Relaxed structures: BiSe2

In BiSe2, a fraction x of the Se atoms was replaced by S. Every composition used one cell of 12 atoms with 8 of these sites, and the atoms and the lattice relaxed.

BiSe2 (C2/m), relaxed in HSE06+D3 (VASP):
{"group": "C2/m", "cell": {"a": 16.671, "b": 4.159, "c": 12.18, "beta": 127.56}, "sites": [["Bi", "4i", 0.1121, 0, 0.4005], ["Bi", "4i", 0.1984, 0, 0.0922], ["Se", "4i", 0.0368, 0.5, 0.9425], ["Se", "4i", 0.0856, 0.5, 0.5462], ["Se", "4i", 0.1554, 0, 0.8393], ["Se", "4i", 0.2078, 0.5, 0.3443]]}

BiSe2 (C2/m), relaxed in rev-vdW-DF2 (VASP):
{"group": "C2/m", "cell": {"a": 16.848, "b": 4.17, "c": 12.01, "beta": 127.92}, "sites": [["Bi", "4i", 0.1071, 0, 0.3869], ["Bi", "4i", 0.2015, 0, 0.0999], ["Se", "4i", 0.037, 0.5, 0.94], ["Se", "4i", 0.0855, 0.5, 0.5421], ["Se", "4i", 0.1521, 0, 0.833], ["Se", "4i", 0.2113, 0.5, 0.3422]]}

Bi4Se7S (Cm), relaxed in rev-vdW-DF2 (VASP):
{"group": "Cm", "cell": {"a": 16.784, "b": 4.15, "c": 11.927, "beta": 127.97}, "sites": [["Bi", "2a", 0.1067, 0, 0.3849], ["Bi", "2a", 0.2011, 0, 0.0967], ["Bi", "2a", 0.2924, 0.5, 0.8952], ["Bi", "2a", 0.3953, 0.5, 0.6177], ["S", "2a", 0.158, 0, 0.8427], ["Se", "2a", 0.0357, 0.5, 0.9352], ["Se", "2a", 0.0863, 0.5, 0.5436], ["Se", "2a", 0.2125, 0.5, 0.343], ["Se", "2a", 0.2879, 0, 0.6582], ["Se", "2a", 0.3485, 0.5, 0.1678], ["Se", "2a", 0.415, 0, 0.46], ["Se", "2a", 0.4605, 0, 0.0549]]}

Bi4Se3S5 (Cm), relaxed in rev-vdW-DF2 (VASP):
{"group": "Cm", "cell": {"a": 16.301, "b": 4.079, "c": 11.641, "beta": 127.94}, "sites": [["Bi", "2a", 0.1071, 0, 0.3809], ["Bi", "2a", 0.2018, 0, 0.1016], ["Bi", "2a", 0.2893, 0.5, 0.891], ["Bi", "2a", 0.3996, 0.5, 0.62], ["S", "2a", 0.0398, 0.5, 0.9509], ["S", "2a", 0.0815, 0.5, 0.5302], ["S", "2a", 0.1516, 0, 0.8373], ["S", "2a", 0.2166, 0.5, 0.3528], ["S", "2a", 0.3402, 0.5, 0.1561], ["Se", "2a", 0.29, 0, 0.6626], ["Se", "2a", 0.4176, 0, 0.4539], ["Se", "2a", 0.4649, 0, 0.0626]]}

Bi4Se3S5 (Cm), relaxed in r2SCAN+D3(BJ) (VASP):
{"group": "Cm", "cell": {"a": 16.205, "b": 4.072, "c": 11.712, "beta": 127.54}, "sites": [["Bi", "2a", 0.1038, 0, 0.3883], ["Bi", "2a", 0.2071, 0, 0.1028], ["Bi", "2a", 0.3012, 0.5, 0.9045], ["Bi", "2a", 0.3895, 0.5, 0.6102], ["S", "2a", 0.1626, 0, 0.8478], ["S", "2a", 0.2848, 0, 0.6453], ["S", "2a", 0.3456, 0.5, 0.1594], ["S", "2a", 0.419, 0, 0.4676], ["S", "2a", 0.4609, 0, 0.0487], ["Se", "2a", 0.0344, 0.5, 0.9386], ["Se", "2a", 0.0826, 0.5, 0.5485], ["Se", "2a", 0.2084, 0.5, 0.3383]]}

Bi2SeS3 (Cm), relaxed in rev-vdW-DF2 (VASP):
{"group": "Cm", "cell": {"a": 16.23, "b": 4.059, "c": 11.477, "beta": 128.05}, "sites": [["Bi", "2a", 0.1093, 0, 0.3847], ["Bi", "2a", 0.2036, 0, 0.1021], ["Bi", "2a", 0.2876, 0.5, 0.8832], ["Bi", "2a", 0.3985, 0.5, 0.6293], ["S", "2a", 0.0385, 0.5, 0.9452], ["S", "2a", 0.0829, 0.5, 0.5352], ["S", "2a", 0.1507, 0, 0.8333], ["S", "2a", 0.2171, 0.5, 0.354], ["S", "2a", 0.2874, 0, 0.6567], ["S", "2a", 0.3414, 0.5, 0.1552], ["Se", "2a", 0.4194, 0, 0.4624], ["Se", "2a", 0.4636, 0, 0.0585]]}

Bi2SeS3 (Cm), relaxed in r2SCAN+D3(BJ) (VASP):
{"group": "Cm", "cell": {"a": 16.141, "b": 4.054, "c": 11.54, "beta": 127.7}, "sites": [["Bi", "2a", 0.1047, 0, 0.3791], ["Bi", "2a", 0.2092, 0, 0.1103], ["Bi", "2a", 0.2998, 0.5, 0.9038], ["Bi", "2a", 0.3876, 0.5, 0.6075], ["S", "2a", 0.1617, 0, 0.8483], ["S", "2a", 0.2112, 0.5, 0.3448], ["S", "2a", 0.2842, 0, 0.6445], ["S", "2a", 0.3469, 0.5, 0.1636], ["S", "2a", 0.4169, 0, 0.4623], ["S", "2a", 0.4622, 0, 0.0542], ["Se", "2a", 0.0358, 0.5, 0.9424], ["Se", "2a", 0.0799, 0.5, 0.5394]]}

BiS2 (C2/m), relaxed in HSE06+D3 (VASP):
{"group": "C2/m", "cell": {"a": 15.76, "b": 4.015, "c": 11.504, "beta": 127.34}, "sites": [["Bi", "4i", 0.1079, 0, 0.3919], ["Bi", "4i", 0.2011, 0, 0.1002], ["S", "4i", 0.0356, 0.5, 0.9491], ["S", "4i", 0.0776, 0.5, 0.5375], ["S", "4i", 0.1576, 0, 0.8438], ["S", "4i", 0.2114, 0.5, 0.3494]]}

BiS2 (C2/m), relaxed in rev-vdW-DF2 (VASP):
{"group": "C2/m", "cell": {"a": 15.907, "b": 4.025, "c": 11.347, "beta": 127.84}, "sites": [["Bi", "4i", 0.1023, 0, 0.3773], ["Bi", "4i", 0.2059, 0, 0.1104], ["S", "4i", 0.0361, 0.5, 0.9478], ["S", "4i", 0.0769, 0.5, 0.5331], ["S", "4i", 0.1539, 0, 0.8379], ["S", "4i", 0.2142, 0.5, 0.3477]]}
